Crystal record: Nd4NiGa12 (Im-3m)

The starting structure is that of Y4PdGa12 (Im-3m), with Y replaced by Nd, and Pd replaced by Ni.

Method
VASP relaxed the atoms and the lattice in PBE, with PBE PAW potentials (Ni_pv, Ga_d, Nd_3), a 520 eV cutoff, Gaussian smearing of 0.1 eV and 4×4×4 k-points along the computed cell's own vectors. The spins are collinear and spin–orbit coupling is left out, so no moment has an orbital part. An atom's moment is the part within a sphere round it, so the atoms' moments needn't add up to the cell's.

Computing times, on virtual CPUs of a shared Intel Xeon server
Method | k-points | Work | Runs | Total CPU time
PBE (VASP) | 4×4×4 | 1 cell of 17 atoms, relaxed | 2 | 40 min
A total includes any relaxation, mostly from another method's geometry, and further runs for band edges, spin states, other properties or references, whose cells and meshes can differ.

The 4f electrons of Nd are frozen in the core, as in Nd³⁺, so no computed moment includes theirs. By Hund's rules the free ion has 3.27 μB, from spin and orbit together, and a crystal's field can lower that. The PBE formation energy is against the pure elements, each relaxed by the same method, and has no fitted corrections. In a test on known compounds, such values lay typically 0.05 eV per atom from measured enthalpies, and over 0.18 in one case of ten. It doesn't show whether the crystal is stable against other compounds.

Structure
The crystal is cubic, Im-3m (No. 229), with a = 8.761 Å. These and the sites are of the conventional cell, and the computed one has 17 atoms.

Element | Site | Position | Spin moment in PBE, without the 4f electrons of Nd (μB)
Ni | 2a | 0, 0, 0 | 0.00
Ga | 12d | 0, 1/4, 1/2 | 0.00
Ga | 12e | 0, 0, 0.2879 | 0.00
Nd | 8c | 1/4, 1/4, 1/4 | 0.00

Results
Property | Method and value
Net spin moment of the 17-atom cell, without the 4f electrons of Nd | PBE gives 0.00 μB
Formation energy | PBE gives −0.568 eV/atom
Volume | PBE gives 19.78 Å³ per atom

In PBE the state given has no atom with a moment of 0.1 μB or more, and no gap or one of under 0.1 eV. Its spins started with sizes of 1.5 μB on Ni. The crystal was relaxed from a start with parallel spins. No antiparallel start was tried, and one might keep its moments. The relaxation kept the symmetry of the atoms and their starting spins. Any distortions of under 0.02 Å were then averaged out.